Cubic TlSrWNbO6 from first principles

TlSrWNbO6 was modelled from KCaWNbO6 (F-43m) by replacing Ca by Sr, then replacing K by Tl.

How was it computed?
Structure relaxed by r2SCAN in the program VASP. Relaxed separately: PBE (VASP) and the machine-learned potential SevenNet-l3i5.

Computing times, on virtual CPUs of a shared server
Method | k-points | One run
r2SCAN (VASP) | 7×7×7 | not given
r2SCAN (GPAW) | 7×7×7 | 12 min on 8 CPUs
PBE (VASP) | 7×7×7 | not given
TPSS (VASP) | 7×7×7 | not given
SevenNet-l3i5 | n/a | 1 s on 1 CPU
One run is the wall time to compute the 10-atom cell from scratch, at fixed geometry with those k-points, plus any analysis of its bands, orbitals and charges, which differs between methods.

The density of states is a broadened average over interpolated bands, and can be 20% or more from the value at the Fermi level itself. The k-mesh alone can make changes of about 3% in the density of states, so its trend here is hardly resolved.

Where are the atoms?
The crystal is cubic (F-43m). Its primitive cell in JSON:
{"lattice_angstrom": [[0.0, 4.018, 4.018], [4.018, 0.0, 4.018], [4.018, 4.018, 0.0]], "species": ["O", "O", "O", "O", "O", "O", "Tl", "Sr", "Nb", "W"], "fractional": [[0.7466, 0.2534, 0.2534], [0.2534, 0.7466, 0.7466], [0.2534, 0.7466, 0.2534], [0.7466, 0.2534, 0.7466], [0.2534, 0.2534, 0.7466], [0.7466, 0.7466, 0.2534], [0.25, 0.25, 0.25], [0.75, 0.75, 0.75], [0.0, 0.0, 0.0], [0.5, 0.5, 0.5]]}

What does the calculation predict?
Method | Formation energy (eV/atom) | Volume per atom (Å³) | Density of states at E_F (states/eV per atom)
r2SCAN | −2.494 | 12.97 | 0.25
PBE | −2.269 | 13.23 | 0.26
SevenNet-l3i5 | n/a | 13.87 | n/a

It has no band gap in r2SCAN, and the states at the Fermi level are mainly W d and Nb d.

What is known of its stability?
At 0 K, SevenNet-l3i5 finds it unstable against strain.